NaCoC4O4 (I-4m2)

This crystal was derived from CsCoC4O4 (I-4) by replacing Cs by Na.

The geometry is from r2SCAN (VASP, 520 eV cutoff) under symmetry constraints. Values from the hybrid HSE06 (VASP) and PBEsol (Quantum ESPRESSO) follow a separate relaxation.

Computing times, on virtual CPUs of a shared Intel Xeon server
Method | k-points | One run
r2SCAN (VASP) | 6×6×6 | not given
PBEsol (Quantum ESPRESSO) | 6×6×6 | 2 min on 4 CPUs
HSE06 (VASP) | 3×3×3 | not given
DD-PBE0 (VASP) | 3×3×3 | not given
One run is the wall time to compute the 10-atom cell from scratch, at fixed geometry with those k-points, plus any analysis of its bands, orbitals and charges, which differs between methods. One run of DD-PBE0 (VASP) leaves out the run for its permittivity. Semilocal runs correct the energies, forces and stresses of HSE06 (VASP) for a coarse k-mesh, and a single run's time leaves them out.

An atom moved by 0.8 Å as the cell relaxed, so its bonds may not be those that it was built with. The properties listed below are for a state with no moment on Co. The formation energy's elemental references include diamond-cubic C. The HSE06 k-mesh is coarse, which can put its gap about 0.1 eV off.

Property | Method and value
Band gap (eV) | r2SCAN gives 3.71, HSE06 gives 4.66, PBEsol gives 3.51
Formation energy (eV/atom) | r2SCAN gives −0.835, HSE06 gives −0.710, PBEsol gives −0.756
Volume per atom (Å³) | r2SCAN gives 14.88, HSE06 gives 15.69, PBEsol gives 15.29
Harmonic-mean hole mass (m_e) | r2SCAN gives 3.15

In r2SCAN the gap is indirect; the valence edge is mainly Co d and O p; the conduction edge is mainly Co d and C p. The hybrid DD-PBE0 in the program VASP disagrees on the band gap, giving 6.11 eV.

A sample of this composition has been made, with a cell that fits Pbcm (Klüfers, 1984).

At 0 K, the machine-learned potential PET-OMat-S finds a vibration that is very soft or unstable.

The crystal is tetragonal (I-4m2). Its primitive cell in extended XYZ format, in Å:
10
Lattice="3.946 3.946 -2.3891 -3.946 -3.946 -2.3891 -3.946 3.946 2.3891" pbc="T T T"
C -2.593 0 -2.482
C 0 2.593 -2.296
C -1.353 3.946 -0.093
C -3.946 1.353 0.093
O -1.751 0 -1.67
O 0 1.751 -3.108
O -2.195 3.946 0.719
O -3.946 2.195 -0.719
Co 0 3.946 -1.195
Na 0 0 0